Relaxed structures from a DFT study of Ce on Si's site in Si2ON2 (Cmc21)

They can include metastable forms and reference structures, such as a clean host or a free molecule. Learned potentials proposed many of the starting structures, and made any amorphous part.

A periodic cell (CeN64O32Si63, charge +1, atomic moments summing to 0.7 μB), relaxed in r2SCAN:
160
Lattice="-8.8846 0 9.712 8.8846 0 9.712 -8.8846 11.0019 0" pbc="T T T"
N -6.39 7.568 0.72
O -0.533 1.286 0.827
Si -1.578 4.671 2.419
Si -6.018 7.433 2.405
Si -7.328 10.183 2.402
Si -2.997 1.945 2.492
O -8.915 9.865 2.565
O -4.445 7.113 2.65
N 1.968 0.675 3.139
N -2.021 0.685 3.179
N -2.521 3.45 3.18
N -6.947 6.192 3.154
N -6.395 8.941 3.162
Si -1.567 0.834 4.828
Si 1.593 0.81 4.817
Si -5.983 3.589 4.781
Si -7.303 6.319 4.834
Si -1.549 6.352 4.841
Si -5.997 9.072 4.836
Si -2.845 3.609 4.86
Si -11.753 9.082 4.865
O 0.016 1.117 5.029
O -4.424 3.934 5.096
O -8.868 6.649 5.113
O -4.428 9.418 5.103
N -6.289 2.047 5.486
N 2.511 2.045 5.588
N -2.418 2.11 5.599
N -6.945 4.786 5.578
N -1.927 4.852 5.604
N -6.35 7.543 5.576
N -2.472 7.588 5.61
N -10.84 10.339 5.608
N -6.939 10.303 5.582
Si -5.827 1.913 7.124
Si -7.308 4.626 7.249
Si 1.601 4.663 7.247
Si 2.863 1.897 7.264
Si -2.722 1.958 7.273
Si -1.531 4.708 7.269
Si -11.728 7.425 7.289
Si -6.008 7.397 7.254
Si -2.854 7.429 7.275
Si -10.448 10.174 7.275
Si -7.321 10.152 7.251
Si -1.552 10.213 7.343
O 4.441 1.57 7.519
O -4.296 1.694 7.492
O 0.033 4.392 7.498
O -4.429 7.122 7.527
O -8.886 9.81 7.492
O -8.88 4.241 7.558
N -6.666 0.596 7.736
N -1.875 0.685 8.042
N 1.939 0.656 8.016
N -6.412 3.328 8.02
N -2.374 3.44 8.046
N 2.481 3.403 8.012
N -6.929 6.13 8.002
N -10.792 6.185 8.04
N -1.937 6.194 8.039
N 1.981 6.161 8.011
N -11.383 8.944 8.04
N -6.427 8.892 8.001
N -2.458 8.937 8.051
Ce -7.966 1.41 9.175
Si -14.885 9.057 9.648
Si -1.545 0.835 9.723
Si 1.587 0.817 9.692
Si -5.89 3.593 9.695
Si -2.779 3.595 9.7
Si 2.814 3.599 9.686
Si 5.871 3.643 9.722
Si -10.461 6.322 9.721
Si -7.313 6.287 9.679
Si -1.559 6.34 9.71
Si 1.554 6.331 9.668
Si -6.069 9.041 9.668
Si -2.934 9.018 9.708
Si -11.747 9.094 9.711
O -4.346 4.017 9.833
Si 6.912 0.84 9.862
O 4.339 4.124 9.894
O 0.003 6.738 9.902
O -4.499 9.346 9.884
O -13.336 9.419 9.938
O 0.024 1.166 9.977
O -8.881 6.598 9.953
N 2.541 2.061 10.438
N -6.917 4.78 10.424
N 1.831 4.809 10.428
N -6.4 7.529 10.423
N -15.877 10.289 10.396
N -6.963 10.296 10.431
N -6.275 2.127 10.464
N -2.479 2.081 10.473
N 5.95 2.09 10.48
N -10.864 4.805 10.465
N -1.872 4.827 10.478
N -2.517 7.543 10.475
N -11.372 7.583 10.468
N -10.834 10.335 10.477
N -2.135 10.291 10.507
Si -5.973 1.921 12.113
Si 2.827 1.924 12.129
Si -7.301 4.641 12.109
Si 1.542 4.689 12.113
Si -11.752 7.437 12.144
Si -6.014 7.392 12.09
Si -7.328 10.149 12.104
Si -10.448 10.175 12.148
Si -1.627 10.179 12.142
Si -2.846 1.921 12.151
Si -1.563 4.677 12.16
Si -2.873 7.409 12.154
O -8.885 4.329 12.333
O -4.409 1.57 12.413
O -4.446 7.067 12.367
O -8.889 9.788 12.368
O -0.004 4.345 12.452
O 4.355 1.584 12.57
N 1.869 0.68 12.837
N 2.501 3.463 12.833
N -6.947 6.161 12.849
N -6.362 8.913 12.823
N -1.896 0.69 12.916
N -6.368 3.422 12.886
N -2.497 3.436 12.903
N -10.817 6.193 12.884
N -1.938 6.182 12.911
N -11.384 8.948 12.907
N -2.497 8.914 12.912
Si 1.585 0.803 14.524
Si -7.296 6.302 14.526
Si -5.998 9.028 14.491
Si -1.533 0.843 14.591
Si -5.998 3.558 14.553
Si -2.856 3.582 14.578
Si -1.558 6.334 14.58
Si -11.735 9.101 14.586
O -4.429 3.88 14.833
O -8.858 6.666 14.795
O -4.448 9.401 14.801
O 0.037 1.185 14.877
N -7.011 10.225 15.19
N -6.928 4.801 15.289
N -1.93 4.822 15.339
N -6.336 7.523 15.268
N -2.477 7.578 15.334
N -2.463 2.08 15.351
N -10.792 10.338 15.373
Si -5.974 7.373 16.943
Si -7.233 10.119 16.879
Si -2.887 1.951 17.006
Si -1.573 4.664 17.012
O -4.41 7.072 17.234
O -8.818 10.097 17.361
N -6.381 8.878 17.69
N -1.938 0.739 17.843
N -2.536 3.451 17.781

A periodic cell (CeN32O16Si31, charge -2, atomic moments summing to 1.5 μB), relaxed in r2SCAN:
80
Lattice="8.8846 -5.5009 0 -8.8846 -5.5009 0 0 -5.5009 -9.712" pbc="T T T"
Si -1.593 -10.239 -9.703
O -4.559 -12.464 -9.568
Si 7.224 -10.12 -9.54
O -0.01 -9.941 -9.453
N -1.989 -11.758 -8.97
N 2.01 -11.7 -9.017
N -2.525 -8.981 -8.965
N 6.021 -8.978 -8.968
N 2.506 -8.946 -9.025
N 1.741 -6.242 -9.033
N 6.948 -11.748 -8.935
N -5.953 -8.805 -8.941
O -0.509 -15.312 -8.326
Si 1.525 -6.271 -7.389
Si -1.535 -11.895 -7.312
Si 1.628 -11.856 -7.337
Si -5.862 -9.071 -7.316
Si -2.802 -9.105 -7.261
Si 5.911 -9.103 -7.261
Si 2.805 -9.037 -7.335
Si -1.538 -6.276 -7.285
O 0.049 -12.224 -7.148
O -4.337 -9.454 -6.857
O 4.343 -9.34 -6.922
O -0.001 -6.596 -6.872
N 2.579 -13.062 -6.57
N -1.849 -10.365 -6.552
N -6.865 -10.297 -6.596
N 1.893 -10.312 -6.605
N 2.462 -7.523 -6.602
N -2.457 -13.111 -6.531
N 6.699 -10.405 -6.451
N -2.422 -7.602 -6.528
Si 2.902 -7.407 -4.958
Si -1.519 -10.194 -4.864
Si 1.614 -10.182 -4.908
Si -5.997 -7.46 -4.908
Si -2.843 -7.464 -4.873
Si 6.061 -7.432 -4.863
Si -1.603 -4.723 -4.875
Si 1.578 -4.698 -4.947
O 4.481 -7.076 -4.675
O -0.011 -4.418 -4.726
O 0.047 -9.829 -4.601
O -4.422 -7.16 -4.609
N 1.915 -11.744 -4.24
N -6.423 -8.957 -4.154
N 2.597 -8.929 -4.227
N -1.897 -11.7 -4.108
N -2.467 -8.971 -4.103
N 6.463 -8.931 -4.102
N -1.945 -6.223 -4.08
N 1.961 -6.2 -4.146
Si 2.996 -9.095 -2.553
Si 1.577 -6.379 -2.476
Si -7.242 -6.315 -2.536
Si 2.813 -3.6 -2.479
Si -2.913 -9.144 -2.435
Si -1.583 -6.409 -2.418
Si 7.346 -6.297 -2.413
Si -2.737 -3.585 -2.437
O -4.502 -9.426 -2.268
O 0.054 -11.977 -2.216
O 4.568 -9.27 -2.236
O 0.004 -6.775 -2.2
N 2.169 -10.375 -1.969
N -6.451 -7.615 -1.739
N -2.545 -7.622 -1.671
N 2.496 -7.624 -1.703
N 6.611 -7.647 -1.66
N -1.912 -4.888 -1.672
N 1.893 -4.855 -1.723
N -2.086 -10.388 -1.635
Ce 0.969 -9.55 -0.207
O 4.587 -6.862 -0.062
Si -3.024 -7.451 -0.009
Si 3.064 -7.369 -0.049
Si 1.58 -4.692 -0.034
Si -2.783 -1.942 -0.036
Si 2.738 -1.854 -0.047

A periodic cell (CeN32O16Si31, charge -2, atomic moments summing to 1.4 μB), relaxed in r2SCAN:
80
Lattice="8.8846 -5.5009 0 -8.8846 -5.5009 0 0 -5.5009 -9.712" pbc="T T T"
Si -1.645 -15.456 -9.664
Si -2.989 -12.942 -9.703
O 4.563 -12.302 -9.711
Si -1.602 -10.2 -9.682
Si 1.576 -10.238 -9.693
Si 2.781 -7.456 -9.699
Ce 1.084 -15.255 -9.635
O -4.549 -12.494 -9.508
O -0.009 -9.931 -9.423
N 1.976 -11.743 -8.953
N 2.56 -9.039 -8.961
N -2.038 -11.694 -8.934
N 6.971 -11.648 -8.928
N 5.968 -8.987 -8.923
N -2.515 -8.917 -8.937
N -5.852 -8.81 -8.872
N 1.742 -6.421 -8.933
Si -1.567 -11.868 -7.294
Si 1.588 -11.897 -7.284
Si 2.822 -9.121 -7.263
Si 1.556 -6.382 -7.298
Si -1.561 -6.281 -7.279
Si -5.824 -9.082 -7.248
Si -2.801 -9.08 -7.24
Si 5.883 -9.087 -7.241
O 0.005 -12.264 -7.098
O -0.015 -6.581 -6.858
O -4.314 -9.467 -6.765
O 4.355 -9.433 -6.808
N -6.88 -10.331 -6.589
N -2.52 -13.073 -6.516
N 2.531 -13.105 -6.505
N 1.877 -10.365 -6.534
N -1.826 -10.325 -6.533
N 6.872 -10.3 -6.512
N -2.47 -7.555 -6.517
N 2.471 -7.608 -6.513
Si 2.895 -7.458 -4.869
Si -2.869 -7.431 -4.852
Si -1.577 -4.684 -4.862
Si 1.589 -4.722 -4.908
Si -1.529 -10.175 -4.84
Si 1.595 -10.216 -4.837
Si -6.02 -7.477 -4.848
Si 6.042 -7.417 -4.838
O 0.012 -4.404 -4.678
O -4.448 -7.148 -4.589
O 4.464 -7.102 -4.6
O 0.034 -9.843 -4.549
N 1.905 -11.767 -4.157
N -1.924 -11.677 -4.089
N -6.409 -8.989 -4.111
N 2.564 -8.968 -4.142
N -2.475 -8.937 -4.103
N 6.456 -8.915 -4.084
N -1.982 -6.172 -4.087
N 1.961 -6.222 -4.109
Si 2.936 -9.126 -2.461
Si -7.27 -6.357 -2.455
Si -2.917 -9.098 -2.436
Si -1.62 -6.368 -2.412
Si 1.554 -6.399 -2.433
Si 7.332 -6.291 -2.396
Si -2.785 -3.565 -2.411
Si 2.824 -3.641 -2.433
O -4.487 -9.471 -2.253
O -0.034 -6.697 -2.259
O 0.024 -12.086 -2.191
O 4.525 -9.325 -2.212
N 2.077 -10.393 -1.867
N -2.043 -10.338 -1.653
N -6.44 -7.657 -1.681
N -2.654 -7.548 -1.704
N 1.911 -4.889 -1.667
N 2.478 -7.636 -1.648
N 6.522 -7.601 -1.647
N -1.926 -4.844 -1.65
O -0.685 -8.586 -0.203
Si 3.053 -7.374 0
Si -2.796 -1.863 0

A periodic cell (CeN32O16Si31, charge -2, atomic moments summing to 1.4 μB), relaxed in r2SCAN:
80
Lattice="8.8846 -5.5009 0 -8.8846 -5.5009 0 0 -5.5009 -9.712" pbc="T T T"
Ce 1.058 -15.324 -9.703
Si -3.004 -12.931 -9.687
Si 1.589 -10.271 -9.689
Si -1.588 -10.207 -9.668
Si 2.775 -7.493 -9.696
Si -2.784 -7.374 -9.699
Si 7.235 -9.949 -9.636
O -4.567 -12.495 -9.506
O 0.007 -9.952 -9.408
N 2.576 -9.075 -8.954
N 1.984 -11.772 -8.946
N -2.044 -11.694 -8.915
N 6.945 -11.639 -8.906
N 5.966 -8.973 -8.904
N -2.492 -8.922 -8.922
N -5.893 -8.849 -8.871
N 1.729 -6.472 -8.918
Si -1.563 -11.868 -7.277
Si 1.59 -11.924 -7.28
Si 2.834 -9.148 -7.256
Si 1.546 -6.414 -7.283
Si -1.566 -6.285 -7.264
Si -5.837 -9.119 -7.248
Si -2.798 -9.086 -7.229
Si 5.891 -9.087 -7.221
O 0.006 -12.266 -7.083
O -4.314 -9.486 -6.786
O 4.366 -9.44 -6.788
O -0.025 -6.61 -6.842
N -6.875 -10.368 -6.579
N -2.513 -13.073 -6.498
N 1.894 -10.395 -6.529
N -1.823 -10.326 -6.514
N 6.88 -10.301 -6.494
N -6.354 -7.636 -6.506
N -2.48 -7.558 -6.501
N 2.474 -7.638 -6.506
Si 2.91 -7.484 -4.865
Si 1.597 -4.76 -4.9
Si -1.516 -10.172 -4.824
Si 1.607 -10.24 -4.835
Si -6.021 -7.512 -4.848
Si -2.872 -7.435 -4.837
Si 6.058 -7.414 -4.818
Si -1.569 -4.69 -4.847
O 0.024 -4.435 -4.66
O -4.455 -7.168 -4.577
O 4.476 -7.11 -4.59
O 0.051 -9.844 -4.542
N 1.891 -11.805 -4.165
N -1.908 -11.672 -4.064
N -6.401 -9.023 -4.11
N 2.598 -9.004 -4.144
N -2.462 -8.936 -4.084
N 6.488 -8.907 -4.069
N 1.966 -6.258 -4.102
N -1.997 -6.171 -4.072
Si 2.978 -9.144 -2.465
Si -7.243 -6.384 -2.459
Si -2.915 -9.094 -2.418
Si -1.618 -6.372 -2.401
Si 1.554 -6.433 -2.429
Si 7.349 -6.273 -2.369
Si 2.826 -3.675 -2.432
Si -2.745 -3.556 -2.397
O -0.036 -6.721 -2.263
O -4.482 -9.479 -2.249
O 4.565 -9.287 -2.196
O 0.047 -12.018 -2.147
N 2.184 -10.449 -1.877
N -6.456 -7.7 -1.678
N -2.65 -7.546 -1.683
N 1.92 -4.925 -1.664
N -2.046 -10.328 -1.629
N 2.472 -7.673 -1.648
N 6.568 -7.599 -1.626
N -1.904 -4.846 -1.637
O -0.691 -8.583 -0.162
Si 3.041 -7.415 0
O 4.559 -6.862 0.001

A periodic cell (CeN32O16Si31, charge -3, atomic moments summing to 0.9 μB), relaxed in r2SCAN:
80
Lattice="8.8846 -5.5009 0 -8.8846 -5.5009 0 0 -5.5009 -9.712" pbc="T T T"
O -4.527 -12.393 -9.634
O 0.01 -9.95 -9.463
Ce 0.903 -15.12 -9.376
N 5.881 -9.064 -9.186
N -1.937 -11.821 -9.031
N 2.086 -11.663 -8.987
N -2.5 -9.008 -9.006
N 2.564 -8.93 -9
N -1.801 -6.224 -8.999
N -5.843 -8.761 -8.896
N 1.801 -6.276 -8.943
O -0.897 -14.819 -8.03
Si 6.286 -9.169 -7.466
Si -1.462 -11.943 -7.368
Si 1.721 -11.808 -7.312
Si -2.762 -9.165 -7.308
Si -5.785 -9.038 -7.27
Si 3.018 -9.042 -7.322
Si -1.527 -6.338 -7.315
Si 1.609 -6.335 -7.305
O 0.14 -12.151 -7.161
O 4.567 -9.266 -7.02
O 0.037 -6.565 -6.894
O -4.287 -9.498 -6.826
N -2.358 -13.156 -6.587
N -1.811 -10.415 -6.619
N -6.849 -10.274 -6.599
N 2.058 -10.292 -6.56
N -2.38 -7.673 -6.577
N 2.618 -13.041 -6.524
N 2.536 -7.559 -6.537
N -2.239 -5.054 -6.437
Si 6.075 -7.522 -4.954
Si -1.506 -10.264 -4.928
Si 1.653 -10.146 -4.888
Si -2.819 -7.51 -4.923
Si -5.99 -7.411 -4.855
Si 2.933 -7.408 -4.888
Si -1.631 -4.794 -4.902
Si 1.56 -4.667 -4.942
O -0.037 -4.439 -4.752
O 0.055 -9.863 -4.683
O 4.519 -7.103 -4.674
O -4.391 -7.19 -4.617
N -1.867 -11.79 -4.213
N -2.481 -9.04 -4.192
N 1.99 -11.662 -4.145
N 6.4 -9.016 -4.13
N -6.51 -8.891 -4.137
N 2.554 -8.893 -4.126
N -1.898 -6.302 -4.11
N 2 -6.154 -4.127
Si -2.972 -9.176 -2.54
Si -1.556 -6.454 -2.451
Si 7.274 -6.38 -2.512
Si -7.33 -6.227 -2.454
Si -2.828 -3.661 -2.46
Si 2.744 -3.525 -2.469
O -4.568 -9.324 -2.358
Si 2.881 -9.091 -2.427
Si 1.609 -6.339 -2.447
O -0.023 -12.072 -2.28
O 4.475 -9.405 -2.211
O 0.039 -6.745 -2.206
N -2.302 -10.522 -1.803
N 1.891 -10.249 -1.801
N -2.538 -7.668 -1.761
N 6.547 -7.716 -1.71
N -6.495 -7.544 -1.702
N 2.56 -7.545 -1.666
N -1.93 -4.934 -1.708
N 1.888 -4.806 -1.7
Si -3.023 -7.499 -0.094
Si 7.196 -4.566 -0.144
Si -2.716 -1.932 -0.055
Si 3.131 -7.337 -0.023
O 4.661 -6.827 -0.005
Si -1.572 -4.781 -0.033
Si 1.618 -4.666 -0.001
Si 2.783 -1.847 -0.029

A periodic cell (CeN32O16Si31, charge -3, atomic moments summing to 0.9 μB), relaxed in r2SCAN:
80
Lattice="8.8846 -5.5009 0 -8.8846 -5.5009 0 0 -5.5009 -9.712" pbc="T T T"
Si -3.075 -12.792 -9.648
Si -1.54 -10.131 -9.648
O -4.612 -12.322 -9.497
Si 6.985 -10.032 -9.459
O 0.058 -9.905 -9.44
N 1.639 -6.311 -9.052
N 2.687 -14.414 -8.987
N 2.005 -11.727 -9.013
N 2.584 -8.961 -9.02
N -2.017 -11.624 -8.894
N -2.433 -8.858 -8.892
N 5.916 -8.819 -8.867
N 6.728 -11.601 -8.801
O -0.557 -15.075 -8.687
Si -5.951 -9.11 -7.37
Si 1.476 -6.287 -7.401
Si 1.622 -11.865 -7.335
Si 2.813 -9.033 -7.323
Si -1.543 -11.786 -7.241
Si -2.823 -9.039 -7.215
Si 5.883 -8.966 -7.157
Si -1.65 -6.232 -7.189
O 0.029 -12.159 -7.115
O -4.377 -9.434 -6.978
O -0.083 -6.54 -6.928
O 4.34 -9.292 -6.806
N 2.564 -13.099 -6.589
N -6.894 -10.334 -6.585
N 1.918 -10.32 -6.62
N 2.424 -7.526 -6.59
N -1.857 -10.261 -6.461
N -2.466 -12.989 -6.448
N 6.773 -10.257 -6.423
N -2.497 -7.538 -6.431
Si 1.658 -10.198 -4.912
Si -6.022 -7.482 -4.911
Si 2.936 -7.416 -4.948
Si 1.602 -4.728 -4.921
Si -1.467 -10.103 -4.769
Si -2.869 -7.399 -4.765
Si 6.115 -7.286 -4.755
Si -1.583 -4.615 -4.811
O 0.019 -4.455 -4.694
O 0.114 -9.718 -4.604
O -4.456 -7.157 -4.563
O 4.499 -6.998 -4.645
N 1.873 -11.768 -4.306
N 2.697 -8.967 -4.252
N -6.347 -9.011 -4.154
N 1.953 -6.244 -4.137
N -1.823 -11.579 -3.995
N -2.384 -8.862 -3.986
N 6.518 -8.809 -4.042
N -2.016 -6.099 -4.02
O 0.135 -2.118 -2.869
Si 3.075 -9.196 -2.578
Si -7.458 -6.498 -2.59
Si 1.571 -6.42 -2.47
Si 2.886 -3.633 -2.462
Si 7.921 -6.422 -2.388
Si -1.612 -6.292 -2.362
Si -2.649 -3.419 -2.364
Si -2.823 -9.068 -2.313
O -4.409 -9.45 -2.221
O 4.641 -9.086 -2.187
O -0.031 -6.71 -2.201
N 2.378 -10.588 -2.073
N -6.41 -7.666 -1.729
N 2.396 -7.745 -1.723
N 1.985 -4.922 -1.711
N -2.587 -7.48 -1.591
N 6.727 -7.488 -1.57
N -1.884 -4.77 -1.61
N -1.861 -10.167 -1.452
Ce 0.857 -9.78 -0.619
Si 2.951 -7.484 -0.063
O 4.502 -7.025 -0.063
Si 2.728 -1.847 -0.066
Si 1.645 -4.708 -0.032
Si -2.801 -1.858 -0.008

A periodic cell (CeN32O16Si31), relaxed in HSE06:
80
Lattice="8.8846 -5.5009 0 -8.8846 -5.5009 0 0 -5.5009 -9.712" pbc="T T T"
Si -3.058 -12.841 -9.685
Si -1.549 -10.19 -9.673
Si -2.8 -7.428 -9.708
O -4.605 -12.406 -9.556
Si 6.967 -10.079 -9.537
O 0.037 -9.94 -9.443
N 1.998 -11.752 -8.989
N 2.556 -9.007 -9
N 1.717 -6.319 -9.022
O -0.513 -15.018 -8.938
N -2.02 -11.68 -8.923
N 6.837 -11.647 -8.877
N -6.172 -8.91 -8.948
N -2.449 -8.918 -8.917
N 5.939 -8.883 -8.91
Si 1.512 -6.351 -7.352
Si 1.596 -11.907 -7.321
Si -1.553 -11.835 -7.271
Si -5.929 -9.136 -7.312
Si 2.818 -9.105 -7.303
Si -2.825 -9.083 -7.238
Si 5.879 -9.024 -7.19
Si -1.619 -6.285 -7.226
O 0.012 -12.224 -7.112
O -4.371 -9.468 -6.959
O -0.056 -6.587 -6.958
O 4.35 -9.381 -6.831
N 2.538 -13.133 -6.562
N -6.895 -10.372 -6.579
N 1.903 -10.373 -6.586
N 2.438 -7.591 -6.577
N -2.498 -13.032 -6.485
N -1.856 -10.308 -6.495
N 6.843 -10.282 -6.493
N -2.502 -7.564 -6.485
Si 1.621 -10.23 -4.902
Si -6.001 -7.526 -4.907
Si 2.911 -7.457 -4.934
Si 1.595 -4.762 -4.911
Si -1.561 -4.654 -4.855
Si -1.495 -10.132 -4.822
Si -2.871 -7.413 -4.82
Si 6.063 -7.361 -4.806
O 0.029 -4.426 -4.664
O 0.079 -9.822 -4.561
O -4.453 -7.166 -4.57
O 4.472 -7.074 -4.624
N 1.888 -11.811 -4.237
N 2.636 -9.001 -4.214
N -6.364 -9.034 -4.142
N 6.531 -8.852 -4.075
N 1.947 -6.274 -4.127
N -1.995 -6.137 -4.067
N -1.894 -11.62 -4.022
N -2.418 -8.896 -4.047
Si 3.081 -9.115 -2.566
Si -7.163 -6.407 -2.553
Si 1.545 -6.444 -2.462
Si 2.867 -3.696 -2.467
Si -2.882 -9.046 -2.397
Si -1.599 -6.333 -2.405
Si 7.411 -6.214 -2.352
Si -2.664 -3.499 -2.41
O -4.434 -9.466 -2.22
O 4.637 -9.126 -2.207
O -0.036 -6.756 -2.208
O 0.141 -11.767 -2.094
N 2.41 -10.508 -1.947
N 2.39 -7.754 -1.677
N -6.469 -7.721 -1.721
N 1.963 -4.95 -1.698
N -1.943 -10.238 -1.552
N 6.679 -7.554 -1.603
N -2.573 -7.531 -1.629
N -1.881 -4.814 -1.642
Ce 1.12 -9.906 -0.357
Si 2.97 -7.458 -0.036
O 4.521 -7.023 -0.029
Si 1.612 -4.749 -0.018
Si 2.749 -1.941 -0.033

A periodic cell (CeN32O16Si31, charge -1, net moment 1 μB), relaxed in HSE06:
80
Lattice="8.8846 -5.5009 0 -8.8846 -5.5009 0 0 -5.5009 -9.712" pbc="T T T"
Si -3.09 -12.854 -9.677
Si -1.558 -10.202 -9.664
Si -2.793 -7.429 -9.707
O -4.627 -12.391 -9.564
Si 6.963 -10.073 -9.482
O 0.031 -9.964 -9.438
N 2.009 -11.755 -8.999
N 2.551 -9.006 -9.009
N -6.102 -8.898 -8.956
N 1.668 -6.332 -9.035
N -2.037 -11.693 -8.918
N 6.813 -11.659 -8.852
N -2.459 -8.928 -8.912
N 5.858 -8.899 -8.912
O -0.602 -15.023 -8.783
Si 1.496 -6.335 -7.383
Si 1.606 -11.909 -7.331
Si -1.551 -11.848 -7.272
Si -5.917 -9.135 -7.333
Si 2.804 -9.091 -7.312
Si -2.822 -9.092 -7.227
Si 5.862 -9.029 -7.188
Si -1.622 -6.283 -7.213
O 0.018 -12.22 -7.124
O -4.363 -9.473 -6.925
O -0.063 -6.567 -6.92
O 4.33 -9.36 -6.81
N 2.548 -13.13 -6.571
N -6.886 -10.368 -6.591
N 1.899 -10.371 -6.598
N 2.423 -7.581 -6.588
N -2.49 -13.042 -6.48
N -1.851 -10.32 -6.488
N 6.79 -10.302 -6.465
N -2.49 -7.579 -6.47
Si 1.634 -10.237 -4.907
Si -6.005 -7.535 -4.915
Si 2.906 -7.458 -4.95
Si 1.6 -4.767 -4.929
Si -1.565 -4.662 -4.851
Si -1.49 -10.138 -4.814
Si -2.867 -7.424 -4.808
Si 6.068 -7.362 -4.802
O 0.028 -4.44 -4.679
O 0.085 -9.823 -4.568
O -4.451 -7.183 -4.57
O 4.474 -7.072 -4.644
N 1.882 -11.823 -4.261
N 2.648 -9 -4.232
N -6.364 -9.043 -4.149
N 6.553 -8.846 -4.068
N 1.947 -6.275 -4.134
N -1.996 -6.143 -4.053
N -1.9 -11.619 -4.008
N -2.408 -8.903 -4.03
Si 3.102 -9.137 -2.576
Si -7.118 -6.379 -2.557
Si 1.559 -6.452 -2.468
Si 2.859 -3.694 -2.47
Si -2.877 -9.061 -2.377
Si -1.6 -6.345 -2.393
Si -2.638 -3.489 -2.403
Si 7.439 -6.207 -2.337
O -4.436 -9.473 -2.229
O 4.664 -9.046 -2.227
O -0.032 -6.769 -2.207
O 0.166 -11.734 -2.138
N 2.527 -10.548 -1.984
N -6.482 -7.731 -1.728
N 2.411 -7.749 -1.697
N 1.953 -4.95 -1.706
N 6.735 -7.561 -1.584
N -2.578 -7.539 -1.617
N -1.883 -4.823 -1.635
N -1.934 -10.241 -1.52
Ce 1.018 -9.775 -0.436
O 4.54 -6.992 -0.08
Si 2.995 -7.464 -0.049
Si 1.615 -4.752 -0.022
Si 2.712 -1.916 -0.038

A periodic cell (CeN32O16Si31, charge -2, net moment 2 μB), relaxed in HSE06:
80
Lattice="8.8846 -5.5009 0 -8.8846 -5.5009 0 0 -5.5009 -9.712" pbc="T T T"
Si -1.609 -10.225 -9.701
Si 7.202 -10.17 -9.58
O -4.521 -12.514 -9.548
O -0.027 -9.913 -9.465
N 6.92 -11.78 -8.991
N -1.976 -11.746 -8.96
N 1.97 -11.691 -8.984
N -2.558 -8.983 -8.97
N 2.494 -8.948 -8.993
N 1.817 -6.243 -8.983
N 6.112 -8.97 -8.936
N -5.945 -8.775 -8.887
O 8.348 -10.155 -8.237
Si -1.386 -6.124 -7.378
Si -1.552 -11.867 -7.295
Si 1.606 -11.847 -7.302
Si -5.824 -9.038 -7.261
Si 2.815 -9.05 -7.308
Si 1.583 -6.289 -7.337
Si 5.921 -9.096 -7.234
Si -2.76 -9.031 -7.249
O 0.028 -12.235 -7.124
O 4.355 -9.379 -6.945
O -4.296 -9.381 -6.818
O 0.067 -6.654 -6.834
N -6.83 -10.287 -6.57
N -1.838 -10.333 -6.55
N 1.886 -10.307 -6.571
N -2.348 -7.53 -6.559
N 2.523 -7.532 -6.566
N -2.49 -13.082 -6.521
N 2.561 -13.045 -6.532
N 6.713 -10.379 -6.425
Si -1.525 -10.18 -4.861
Si 1.604 -10.181 -4.875
Si -5.97 -7.44 -4.878
Si -2.804 -7.428 -4.917
Si 2.905 -7.408 -4.912
Si -1.592 -4.709 -4.857
Si 1.592 -4.681 -4.92
Si 6.048 -7.427 -4.849
O 0.003 -4.392 -4.716
O 0.039 -9.852 -4.578
O -4.392 -7.14 -4.632
O 4.476 -7.084 -4.618
N 1.944 -11.729 -4.198
N 2.568 -8.923 -4.19
N -1.912 -11.689 -4.112
N -6.406 -8.939 -4.126
N -2.457 -8.941 -4.114
N 6.443 -8.929 -4.093
N -1.93 -6.204 -4.065
N 1.97 -6.185 -4.117
Si 2.928 -9.105 -2.514
Si -7.288 -6.332 -2.51
Si 2.834 -3.585 -2.453
Si -2.89 -9.126 -2.449
Si -1.58 -6.393 -2.41
Si 1.58 -6.363 -2.447
Si 7.315 -6.328 -2.421
Si -2.807 -3.609 -2.44
O -4.478 -9.401 -2.251
O 0.013 -12.103 -2.227
O 4.501 -9.364 -2.231
O 0.007 -6.724 -2.176
N 2.008 -10.343 -1.943
N -2.076 -10.393 -1.655
N -6.433 -7.596 -1.71
N -2.514 -7.624 -1.659
N 2.469 -7.628 -1.664
N 6.501 -7.648 -1.685
N -1.943 -4.881 -1.664
N 1.919 -4.844 -1.694
Ce 1.007 -9.618 -0.046
Si -2.977 -7.457 0.001
Si 3.03 -7.349 -0.018
O 4.544 -6.833 -0.038
Si 1.562 -4.683 -0.013
Si -2.845 -1.96 -0.045
Si 2.774 -1.873 -0.019
